Relaxed structures: Fe4Ge

Films of Fe4Ge with (110) faces were cut to different thicknesses. Each has the bulk's composition, and bare surfaces. The in-plane lattice was held at the bulk's, and all atoms relaxed.

The (110) surface of Fe4Ge (I4/m), 4.4 Å film, spin-polarized, relaxed in PBEsol:
5
Lattice="2.9576 0 0 -1.4788 4.3738 0 0 0 16.5647" pbc="T T F"
Fe 1.479 3.481 6.548
Fe 0 1.833 7.362
Ge 1.479 0 8.282
Fe 1.479 2.54 9.203
Fe 0 0.893 10.017

The (110) surface of Fe4Ge (I4/m), 8.7 Å film, spin-polarized, relaxed in PBEsol:
10
Lattice="2.9576 0 0 -1.4788 4.3738 0 0 0 20.9389" pbc="T T F"
Fe 1.479 3.479 6.582
Fe 0 1.824 7.342
Ge 1.479 0.042 8.297
Fe 1.479 2.586 9.145
Fe 0 0.895 10.085
Fe 0 3.478 10.854
Fe 1.479 1.788 11.794
Ge 1.479 4.332 12.642
Fe 0 2.55 13.597
Fe 1.479 0.895 14.357

The (110) surface of Fe4Ge (I4/m), 13.1 Å film, spin-polarized, relaxed in PBEsol:
15
Lattice="2.9576 0 0 -1.4788 4.3738 0 0 0 25.3131" pbc="T T F"
Fe 1.479 3.473 6.583
Fe 0 1.828 7.349
Ge 1.479 0.04 8.292
Fe 1.479 2.592 9.155
Fe 0 0.896 10.068
Fe 0 3.486 10.862
Fe 1.479 1.785 11.772
Ge 0 0 12.657
Fe 0 2.588 13.542
Fe 1.479 0.887 14.451
Fe 1.479 3.477 15.245
Fe 0 1.782 16.158
Ge 0 4.334 17.021
Fe 1.479 2.546 17.964
Fe 0 0.901 18.73
